Crystal record: Ca10N4Se3S (P1)

This crystal was built from Ca5N2Se2 (C2/m) by replacing 25% of the Se by S in an ordered pattern.

Our DFT code relaxed the cell in HSE06, with our DFT code's soft PAW datasets, plane waves to 420 eV, Gaussian smearing of 0.02 eV. A copy was also relaxed with r2SCAN (our DFT code) and the machine-learned potential SevenNet-0.

Computing times, on virtual CPUs of a shared AMD EPYC server
Method | k-points | One run
HSE06 (our DFT code) | 3×3×3 | 2.4 min on 2 CPUs
r2SCAN (our DFT code) | 3×3×3 | 2.2 min on 1 CPU
r2SCAN+D4 (our DFT code) | 3×3×3 | 2.4 min on 2 CPUs
DD-RSH-CAM (VASP) | 2×2×2 | not given
SevenNet-0 | n/a | under 1 s on 1 CPU
One run is the wall time to compute the 18-atom cell from scratch, at fixed geometry with those k-points, plus any analysis of its bands, orbitals and charges, which differs between methods. One run of DD-RSH-CAM (VASP) leaves out the run for its permittivity.

The formation energy's elemental references include the S8 molecule.

The crystal is triclinic (P1). Its primitive cell in extended XYZ format, in Å:
18
Lattice="6.6221 -2.3465 -0.0087 2.3159 2.3463 6.2479 -4.3065 -4.6944 6.2575" pbc="T T T"
N 6.307 -2.333 2.611
N 2.026 -2.362 8.87
N -1.725 -2.361 9.901
N 2.597 -2.334 3.643
Ca 4.599 -4.666 12.427
Ca 2.287 -2.377 6.228
Ca 5.02 -2.338 4.536
Ca 0.811 -2.356 10.844
Ca -0.377 -2.415 8
Ca 3.922 -2.279 1.708
Ca 1.956 -0.002 3.84
Ca 4.313 -2.346 10.035
Ca 2.642 -4.706 8.647
Ca 0.305 -2.335 2.412
S 0.574 -4.69 6.456
Se 0.49 -0.005 6.505
Se 4.112 0.013 6.034
Se 4.14 -4.707 6.02

Property | HSE06 | r2SCAN | SevenNet-0
Band gap (eV) | 2.15 | 1.73 | n/a
Formation energy (eV/atom) | −1.339 | −1.508 | −1.323
Volume per atom (Å³) | 21.59 | 21.53 | 22.04
Bulk modulus (GPa) | n/a | n/a | 56
Harmonic-mean electron mass (m_e) | n/a | 0.345 | n/a
Shear modulus (GPa) | n/a | n/a | 27

In HSE06 the gap is direct in this ordered cell.

At 0 K, PBEsol in our DFT code finds no imaginary vibration at the zone centre.